Trigonal Co5Ge from first principles

The starting structure is a calculated one from the Alexandria database (agm005545478).

Our DFT code relaxed the cell in r2SCAN, with our DFT code's soft PAW datasets, plane waves to 500 eV, Gaussian smearing of 0.1 eV. A copy was also relaxed with the hybrid HSE06 (our DFT code), PBEsol (our DFT code) and the machine-learned potential MACE-MPA-0.

Computing times, on virtual CPUs of a shared AMD EPYC server
Method | k-points | One run
r2SCAN (our DFT code) | 11×11×8 | 93 s on 1 CPU
r2SCAN (VASP) | 11×11×8 | not given
PBEsol (our DFT code) | 11×11×8 | 54 s on 1 CPU
SCAN+rVV10 (VASP) | 11×11×8 | not given
r2SCAN (our DFT code, second run) | 11×11×8 | 63 s on 1 CPU
HSE06 (our DFT code) | 9×9×7 | 49 s on 12 CPUs
MACE-MPA-0 | n/a | under 1 s on 1 CPU
PBEsol+DMFT (w2dynamics) | 14×14×10 | not given
One run is the wall time to compute the 6-atom cell from scratch, at fixed geometry with those k-points, plus any analysis of its bands, orbitals and charges, which differs between methods. DMFT's k-points and times are for primitive cells, which can have fewer atoms, and one run covers its bands and all the iterations of its loop.

A machine-learned potential finds that this structure, once disturbed, distorts and gains at least 40 meV per atom. r2SCAN tends to overstate a metal's moments. HSE06 tends to make a metal's bands too wide and its moments too large, so a GGA is often nearer to measurement. The density of states is a broadened average over interpolated bands, and can be 20% or more from the value at the Fermi level itself. Bulk Co5Ge was computed with parallel spins. At its relaxed geometry under PBEsol, one antiparallel start ends about 60 meV per magnetic atom higher, and no other order was tried. That test may not hold for r2SCAN, which finds much larger moments.

Method | Formation energy (eV/atom) | Spin moment per atom (μB) | Volume per atom (Å³) | Density of states at E_F (states/eV per atom)
r2SCAN | −0.023 | 1.47 | 11.33 | 0.89
HSE06 | −0.223 | 1.66 | 12.04 | 0.40
PBEsol | −0.016 | 1.14 | 10.86 | 1.42
MACE-MPA-0 | 0.000 | n/a | 11.39 | n/a

It has no band gap in r2SCAN, and the states at the Fermi level are mainly Co d. It has none in HSE06 either. Dynamical mean-field theory (PBEsol+DMFT in w2dynamics; U = 7.3 eV and J = 0.88 eV on Co d) describes the paramagnet at 600 K. Such results depend on U and J. The paramagnet is a metal whose quasiparticles are damped, so its mass enhancement is rough. It has a mass enhancement of 4.7 and unscreened d moments of up to 1.5 μB.

At 0 K, PBEsol finds it unstable against strain.

The crystal is trigonal (P-3m1). Its primitive cell in POSCAR format:
Co5Ge
1.0
3.999 0 0
-1.9995 3.4632 0
0 0 4.9102
Co Ge
5 1
Direct
0 0 0
0.3333 0.6667 0.1553
0.6667 0.3333 0.8447
0.3333 0.6667 0.6641
0.6667 0.3333 0.3359
0 0 0.5